Relaxed structures: GaAl4P5

One point defect at a time was put into GaAl4P5: Ga-on-Al antisite (site 4 of 4); P vacancy (site 3 of 5); Ga-on-P antisite (site 4 of 5). The perfect cell has 30 atoms. Its lattice was held, and the atoms relaxed.

GaAl4P5 (Cm), relaxed in PBEsol (VASP):
{"group": "Cm", "cell": {"a": 6.694, "b": 3.865, "c": 15.929, "beta": 98.05}, "sites": [["Al", "2a", 0.1001, 0.5, 0.7999], ["Al", "2a", 0.1998, 0, 0.5994], ["Al", "2a", 0.4002, 0, 0.2004], ["Al", "2a", 0.5, 0.5, 0.0002], ["Ga", "2a", 0.2999, 0.5, 0.4], ["P", "2a", 0.0503, 0, 0.1504], ["P", "2a", 0.1499, 0.5, 0.95], ["P", "2a", 0.25, 0, 0.7497], ["P", "2a", 0.3498, 0.5, 0.5496], ["P", "2a", 0.45, 0, 0.3504]]}

A neutral Ga-on-Al antisite (site 4 of 4) in GaAl4P5 (Cm), 30-atom cell, relaxed in PBEsol (VASP):
30
Lattice="5.7968 -3.3468 0 -5.7968 -3.3468 0 1.9323 1.1156 -15.7716" pbc="T T T"
P -3.865 -2.231 -13.401
P 0.001 -2.23 -13.401
P 3.866 -2.231 -13.401
Al 0.001 -4.461 -12.611
Al -1.932 -1.115 -12.611
Al 1.934 -1.115 -12.611
P -0.001 -4.463 -10.246
P -1.933 -1.116 -10.245
P 1.932 -1.116 -10.246
Ga -1.933 -3.347 -9.461
Ga 1.931 -3.347 -9.461
Ga 0 0 -9.462
P -1.932 -3.348 -7.101
P 1.932 -3.346 -7.101
P 0.001 0 -7.102
Al -3.863 -2.23 -6.316
Al -0.001 -2.23 -6.316
Al 3.865 -2.233 -6.316
P -3.86 -2.229 -3.947
P -0.003 -2.229 -3.947
P 3.865 -2.235 -3.947
Al 0 -4.462 -3.156
Ga -1.932 -1.115 -3.156
Al 1.933 -1.115 -3.156
P -0.001 -4.463 -0.789
P -1.933 -1.116 -0.793
P 1.931 -1.116 -0.789
Al -1.933 -3.346 0
Al 1.932 -3.348 0
Al -0.001 -0.001 0

A neutral P vacancy (site 3 of 5) in GaAl4P5 (Cm), 30-atom cell, spin-polarized, relaxed in PBEsol (VASP):
29
Lattice="5.7968 -3.3468 0 -5.7968 -3.3468 0 1.9323 1.1156 -15.7716" pbc="T T T"
Al 1.933 -5.569 -15.76
Al 3.873 -2.236 -15.76
P 1.886 -5.579 -13.368
P 3.841 -2.271 -13.368
P -0.022 -2.244 -13.389
Al 1.918 -1.124 -12.59
Al -0.059 -4.462 -12.541
Al -1.961 -1.167 -12.541
P 1.881 -1.145 -10.219
P -0.115 -4.47 -10.142
P -1.996 -1.211 -10.142
Ga 1.866 -3.376 -9.452
Ga -0.058 -0.043 -9.452
Ga -2.066 -3.424 -9.146
P 1.967 -3.292 -7.104
P 0.065 0.003 -7.104
Al -3.653 -2.265 -6.474
Al 3.941 -2.031 -6.474
Al -0.062 -2.267 -6.322
P -3.788 -2.224 -4.065
P 3.909 -2.169 -4.065
P 0.039 -2.209 -3.959
Al 0.055 -4.457 -3.219
Al 3.897 -4.417 -3.219
Al 1.99 -1.082 -3.192
P 0.018 -4.465 -0.825
P 3.871 -4.446 -0.825
P 1.938 -1.112 -0.8
Al -1.922 -3.341 -0.012

A neutral Ga-on-P antisite (site 4 of 5) in GaAl4P5 (Cm), 30-atom cell, relaxed in PBEsol (VASP):
30
Lattice="5.7968 -3.3468 0 -5.7968 -3.3468 0 1.9323 1.1156 -15.7716" pbc="T T T"
Al -3.863 -2.231 -15.738
Al -0.015 -2.228 -15.721
Al 3.86 -2.245 -15.721
P -3.862 -2.23 -13.388
P -0.006 -2.229 -13.368
P 3.863 -2.238 -13.368
Al 0.004 -4.466 -12.613
Al -1.937 -1.119 -12.597
Al 1.931 -1.11 -12.613
P 0.02 -4.47 -10.266
P -1.943 -1.122 -10.252
P 1.936 -1.094 -10.266
Ga -1.906 -3.36 -9.501
Ga 1.934 -3.318 -9.501
Ga -0.013 -0.007 -9.494
P -1.9 -3.358 -7.161
P 1.939 -3.313 -7.161
P -0.014 -0.008 -7.149
Al -3.848 -2.222 -6.486
Al 0.007 -2.229 -6.339
Al 3.87 -2.226 -6.339
Ga -3.879 -2.24 -4.081
P -0.003 -2.237 -3.949
P 3.858 -2.231 -3.949
Al -0.039 -4.446 -3.066
Al 1.927 -1.158 -3.066
Al -1.9 -1.097 -3.083
P -0.02 -4.455 -0.719
P -1.93 -1.114 -0.732
P 1.929 -1.137 -0.719
